HfSi7C8 (P3m1)

This crystal was modelled from SnSi7C8 (P3m1; itself made from SiC by substitution) by replacing Sn by Hf.

Method
GPAW relaxed the cell in PBE, with GPAW's PBE PAW data sets, plane waves to 550 eV, Gaussian smearing of 0.02 eV. That geometry also served for the hybrid HSE06@PBE (GPAW). A copy was also relaxed with the machine-learned potential MACE-MPA-0.

Computing times, on virtual CPUs of a shared server
Method | k-points | One run
PBE (GPAW) | 9×9×1 | 4.5 min on 2 CPUs
HSE06@PBE (GPAW) | 5×5×1 | 2.6 min on 2 CPUs
MACE-MPA-0 | n/a | 1.7 s on 1 CPU
One run is the wall time to compute the 16-atom cell from scratch, at fixed geometry with those k-points, plus any analysis of its bands, orbitals and charges, which differs between methods.

A machine-learned potential finds that this structure, once disturbed, distorts and gains at least 40 meV per atom. The HSE06@PBE k-mesh misses a band edge, which was reached by a step of 0.33 eV along the PBE bands. The formation energy's elemental references include diamond-cubic C.

Structure
The crystal is trigonal (P3m1). Its primitive cell in POSCAR format:
HfSi7C8
1.0
3.1478 0 0
-1.5739 2.7261 0
0 0 20.9093
C Si Hf
8 7 1
Direct
0.6667 0.3333 0.3691
0.3333 0.6667 0.1271
0 0 0.2485
0 0 0.0065
0.6667 0.3333 0.8852
0.3333 0.6667 0.6107
0 0 0.7657
0 0 0.4903
0.6667 0.3333 0.4608
0.3333 0.6667 0.2188
0 0 0.3398
0 0 0.0978
0.6667 0.3333 0.9767
0 0 0.8556
0 0 0.5821
0.3333 0.6667 0.7174

Properties
Band gap (eV): PBE gives 0.89, HSE06@PBE gives 1.76
Formation energy (eV/atom): PBE gives −0.159, MACE-MPA-0 gives −0.168
Volume per atom (Å³): PBE gives 11.21, MACE-MPA-0 gives 11.27

In PBE the gap is indirect; the valence edge is mainly C p; the conduction edge is mainly Hf d.

Stability
At 0 K, MACE-MPA-0 finds it unstable, with imaginary vibration at the zone centre (down to 25i cm⁻¹).